Crystal record: HfTiInAl (P4mm)

The starting structure is a calculated one from the Alexandria database (agm005193002).

How was it computed?
r2SCAN: meta-GGA DFT (our DFT code), gave the structure
HSE06: hybrid DFT (our DFT code), relaxed for itself

Computing times, on virtual CPUs of a shared AMD EPYC server
Method | k-points | One run
r2SCAN (our DFT code) | 12×12×4 | 50 s on 1 CPU
TM (VASP) | 12×12×4 | not given
MS2 (GPAW) | 12×12×4 | not given
HSE06 (our DFT code) | 10×10×3 | 57 s on 2 CPUs
HSEsol (our DFT code) | 10×10×3 | 61 s on 2 CPUs
PBEsol+DMFT (w2dynamics) | 18×18×6 | not given
One run is the wall time to compute the 4-atom cell from scratch, at fixed geometry with those k-points, plus any analysis of its bands, orbitals and charges, which differs between methods. DMFT's k-points and times are for primitive cells, which can have fewer atoms, and one run covers its bands and all the iterations of its loop.

The plasma energy is the unscreened one, from the bands' slopes on the Fermi surface, which was sampled on a fine grid of its own, and not on the k-mesh. It is not the plasmon's energy, which is shifted by transitions between bands. Among metals that have been measured, Drude fits to optical data mostly come within 10% of such values for simple and noble metals. They are up to about 40% lower for transition metals and their compounds, and lower still for strongly correlated ones. The mean over directions is a root mean square, and can be far from the value in any one direction: here the values in the basal plane and along c differ by a factor of up to 2.0. Spin-orbit coupling can matter with Hf: in tests on metals with 5d elements, it lowered the plasma energy by 5% typically and 17% at most. The resistivity is only the part that phonons cause in a perfect, ordered crystal, by the Boltzmann equation with harmonic phonons and no thermal expansion. In tests, half of 74 compounds measured 1.1 to 2 times r2SCAN's value, or 1.2 to 2.1 times PBEsol's, in part from their defects. A quarter measured more, carbides often several times as much, and a few about a third less than was computed. Spin-orbit coupling is left out, and can matter with Hf: in tests with Ta, W, Re, Ir and Pt, leaving it out put the resistivity 4 to 36% low. The mean over directions is the inverse of the mean conductivity, and is near a polycrystal's value. HSE06 tends to make a metal's bands too wide and its moments too large, so a GGA is often nearer to measurement.

Where are the atoms?
The crystal is tetragonal, P4mm (No. 99), with a = 2.973 Å, c = 8.482 Å. Its sites are Al 1b (1/2, 1/2, 0.239); Ti 1a (0, 0, 0.459); In 1b (1/2, 1/2, 0.718); Hf 1a (0, 0, 0.999).

What does the calculation predict?
Property | r2SCAN | HSE06
Formation energy (eV/atom) | −0.338 | −0.321
Volume per atom (Å³) | 18.75 | 18.77
Resistivity from phonons at 300 K (mean over directions), in μΩ cm | 21.0 | n/a
Drude plasma energy (mean over directions), in eV | 4.35 | n/a

It has no band gap in r2SCAN, and the states at the Fermi level are mainly Ti d and Hf d. It has none in HSE06 or HSEsol either. Dynamical mean-field theory (PBEsol+DMFT in w2dynamics; U = 3.7 eV and J = 0.57 eV on Ti d) describes the paramagnet at 600 K. Such results depend on U and J. The paramagnet is a Fermi liquid. It has a mass enhancement of 1.2 and no large unscreened d moment.

What is known of its stability?
At 0 K, r2SCAN finds no imaginary vibration in a supercell of 128 atoms.